Relaxed structures: ZrSn2S6

Sheets with different numbers of layers were taken from layered ZrSn2S6, stacked as in the bulk. Each sheet stands free in vacuum, and its atoms and in-plane lattice relaxed.

ZrSn2S6 (C2/m), relaxed in PBE+D3(BJ) (GPAW):
{"group": "C2/m", "cell": {"a": 13.096, "b": 3.649, "c": 8.697, "beta": 103.92}, "sites": [["S", "4i", 0.0249, 0, 0.3058], ["S", "4i", 0.14, 0.5, 0.0265], ["S", "4i", 0.1933, 0.5, 0.6401], ["Sn", "4i", 0.1656, 0.5, 0.3331], ["Zr", "2a", 0, 0, 0]]}

A sheet of ZrSn2S6 (C2/m), 1 layer, relaxed in PBE+D3(BJ) (GPAW):
9
Lattice="9.7126 -0.0003 0 -0.6855 3.5844 0 0 0 15.9653" pbc="T T F"
S 4.13 0.79 6.513
S 0.672 1.986 6.512
S 6.929 3.183 6.486
Zr 0 0 7.983
Sn 6.249 1.195 7.961
Sn 2.778 2.389 8.005
S 2.098 0.401 9.479
S 8.355 1.598 9.453
S 4.897 2.794 9.452

A sheet of ZrSn2S6 (C2/m), 2 layers, relaxed in PBE+D3(BJ) (GPAW):
18
Lattice="9.7133 0.0004 0 -0.6853 3.5833 0 0 0 21.7551" pbc="T T F"
S 4.139 0.792 6.506
S 0.684 1.988 6.48
S 6.923 3.181 6.47
Zr 0.004 0.001 7.945
Sn 6.258 1.197 7.956
Sn 2.781 2.389 7.989
S 8.373 1.601 9.422
S 4.904 2.795 9.444
S 2.091 0.4 9.452
S 4.28 0.819 12.303
S 0.782 2.007 12.311
S 7.026 3.201 12.333
Sn 0.113 0.022 13.8
Zr 6.367 1.218 13.81
Sn 2.905 2.413 13.766
S 2.232 0.427 15.249
S 8.476 1.621 15.285
S 5.001 2.814 15.275
